Relaxed structures: K3GaSe3

In K3GaSe3, every Se atom was replaced by S or Te. Each began in the structure of K3GaSe3, and the atoms and the lattice relaxed within its symmetry.

K3GaS3 (P21/c), relaxed in PBE (GPAW):
{"group": "P2_1/c", "cell": {"a": 7.86, "b": 12.911, "c": 10.124, "beta": 127.79}, "sites": [["Ga", "4e", 0.0554, 0.0645, 0.1605], ["K", "4e", 0.1592, 0.6876, 0.9318], ["K", "4e", 0.3194, 0.1048, 0.6017], ["K", "4e", 0.3733, 0.118, 0.0293], ["S", "4e", 0.1328, 0.5469, 0.2368], ["S", "4e", 0.1739, 0.5975, 0.6338], ["S", "4e", 0.3189, 0.1894, 0.2996]]}

K3GaTe3 (P21/c), relaxed in PBE (GPAW):
{"group": "P2_1/c", "cell": {"a": 8.69, "b": 15.046, "c": 10.616, "beta": 125.91}, "sites": [["Ga", "4e", 0.0296, 0.078, 0.1475], ["K", "4e", 0.2078, 0.7125, 0.9654], ["K", "4e", 0.2886, 0.0999, 0.5803], ["K", "4e", 0.3189, 0.1072, 0.0006], ["Te", "4e", 0.1857, 0.5803, 0.2538], ["Te", "4e", 0.1938, 0.5797, 0.6719], ["Te", "4e", 0.2816, 0.2079, 0.276]]}

K3GaS3 (P21/c), held on the lattice of K3GaSe3, relaxed in PBE (GPAW):
{"group": "P2_1/c", "cell": {"a": 8.19, "b": 13.374, "c": 10.553, "beta": 127.72}, "sites": [["Ga", "4e", 0.0514, 0.063, 0.1554], ["K", "4e", 0.1653, 0.6975, 0.8961], ["K", "4e", 0.2887, 0.1086, 0.5902], ["K", "4e", 0.3784, 0.1095, 0.0442], ["S", "4e", 0.1285, 0.5382, 0.2452], ["S", "4e", 0.1887, 0.5868, 0.6315], ["S", "4e", 0.2907, 0.191, 0.2873]]}
